Crystal record: Al5Ga3N6Sb2 (Cm)

This crystal was built from Ga4As3Sb (Pm; itself made from GaAs by substitution) by replacing 62.5% of the Ga by Al in an ordered pattern, then replacing As by N.

Method
r2SCAN: meta-GGA DFT (VASP), gave the structure
PBEsol: plane-wave DFT (VASP), relaxed for itself
PET-OMAD-S: machine-learned potential, relaxed for itself

Computing times, on virtual CPUs of a shared AMD EPYC server
Method | k-points | One run
r2SCAN (VASP) | 5×5×5 | 3.2 min on 8 CPUs
PBEsol (VASP) | 5×5×5 | 2.2 min on 4 CPUs
HSE06 (VASP) | 6×6×6 | 2.5 h on 16 CPUs
PET-OMAD-S | n/a | under 1 s on 1 CPU
One run is the wall time to compute the 16-atom cell from scratch, at fixed geometry with those k-points, plus any analysis of its bands, orbitals and charges, which differs between methods. HSE06 (VASP) takes its exact exchange from every second k-point along each axis.

The density of states is a broadened average over interpolated bands, and can be 20% or more from the value at the Fermi level itself.

Structure
The crystal is monoclinic (Cm). Its primitive cell in POSCAR format:
Al5Ga3N6Sb2
1.0
-5.6182 3.3326 0.0692
5.6182 3.3326 -0.0692
0.073 -3.3326 -6.113
Ga Al N Sb
3 5 6 2
Direct
0.4073 0.4281 0.8353
0.9044 0.9248 0.8291
0.7825 0.3189 0.1014
0.8431 0.3803 0.7217
0.3414 0.8786 0.7217
0.4674 0.3615 0.3306
0.9692 0.8632 0.3306
0.2766 0.8246 0.1012
0.7108 0.1059 0.8167
0.2135 0.6189 0.8324
0.6521 0.5292 0.6831
0.154 0.031 0.6831
0.1401 0.0127 0.1528
0.6404 0.5169 0.1573
0.7485 0.0985 0.3514
0.2528 0.6028 0.3514

Properties
Property | Method and value
Formation energy (eV/atom) | r2SCAN gives −0.493, PBEsol gives −0.434, PET-OMAD-S gives −0.456
Volume per atom (Å³) | r2SCAN gives 14.30, PBEsol gives 14.20, PET-OMAD-S gives 14.20
Bulk modulus (GPa) | PET-OMAD-S gives 112
Density of states within 0.4 eV of E_F (states/eV per atom) | r2SCAN gives 0.14, PBEsol gives 0.19

It has no band gap in r2SCAN. It has none in HSE06 either.

Stability
At 0 K, PET-OMAD-S finds no imaginary vibration at the zone centre.